Relaxed structures: GeSi5N8

Biaxial strain was applied to GeSi5N8 in the (0001) plane. Positive strain is tensile. Indices refer to the conventional cell of the ordered crystal (R-3m). On the cubic axes of the simpler crystal in which Si and Ge aren't told apart, (0001) is of the type {111}. The atoms and the rest of the lattice relaxed, so that the only stress is the imposed one.

GeSi5N8 (R-3m), -1% biaxial strain in the (0001) plane, relaxed in PBEsol (VASP):
{"group": "R-3m", "cell": {"a": 5.473, "c": 13.642}, "sites": [["Ge", "3a", 0, 0, 0], ["N", "6c", 0, 0, 0.2438], ["N", "18h", 0.0138, 0.5069, 0.7559], ["Si", "6c", 0, 0, 0.376], ["Si", "9d", 0, 0.5, 0.5]]}

GeSi5N8 (R-3m), -2% biaxial strain in the (0001) plane, relaxed in PBEsol (VASP):
{"group": "R-3m", "cell": {"a": 5.417, "c": 13.679}, "sites": [["Ge", "3a", 0, 0, 0], ["N", "6c", 0, 0, 0.2438], ["N", "18h", 0.0136, 0.5068, 0.7558], ["Si", "6c", 0, 0, 0.3755], ["Si", "9d", 0, 0.5, 0.5]]}

GeSi5N8 (R-3m), -3% biaxial strain in the (0001) plane, relaxed in PBEsol (VASP):
{"group": "R-3m", "cell": {"a": 5.362, "c": 13.717}, "sites": [["Ge", "3a", 0, 0, 0], ["N", "6c", 0, 0, 0.2439], ["N", "18h", 0.0133, 0.5067, 0.7558], ["Si", "6c", 0, 0, 0.3751], ["Si", "9d", 0, 0.5, 0.5]]}

GeSi5N8 (R-3m), -3% biaxial strain in the (0001) plane, other dimensions held, relaxed in PBEsol (VASP):
{"group": "R-3m", "cell": {"a": 5.362, "c": 13.606}, "sites": [["Ge", "3a", 0, 0, 0], ["N", "6c", 0, 0, 0.244], ["N", "18h", 0.0132, 0.5066, 0.7558], ["Si", "6c", 0, 0, 0.3752], ["Si", "9d", 0, 0.5, 0.5]]}
